Relaxed structures: Na2S

Biaxial strain was applied to Na2S in the (001) plane. Positive strain is tensile. The atoms and the rest of the lattice relaxed, so that the only stress is the imposed one.

Na2S (Fm-3m), -0.5% biaxial strain in the (001) plane, relaxed in PBE (VASP):
{"group": "I4/mmm", "cell": {"a": 4.615, "c": 6.578}, "sites": [["Na", "4d", 0, 0.5, 0.25], ["S", "2a", 0, 0, 0]]}

Na2S (Fm-3m), +0.5% biaxial strain in the (001) plane, relaxed in PBE (VASP):
{"group": "I4/mmm", "cell": {"a": 4.661, "c": 6.54}, "sites": [["Na", "4d", 0, 0.5, 0.25], ["S", "2a", 0, 0, 0]]}

Na2S (Fm-3m), +1% biaxial strain in the (001) plane, relaxed in PBE (VASP):
{"group": "I4/mmm", "cell": {"a": 4.684, "c": 6.521}, "sites": [["Na", "4d", 0, 0.5, 0.25], ["S", "2a", 0, 0, 0]]}

Na2S (Fm-3m), +1% biaxial strain in the (001) plane, other dimensions held, relaxed in PBE (VASP):
{"group": "I4/mmm", "cell": {"a": 4.684, "c": 6.559}, "sites": [["Na", "4d", 0, 0.5, 0.25], ["S", "2a", 0, 0, 0]]}
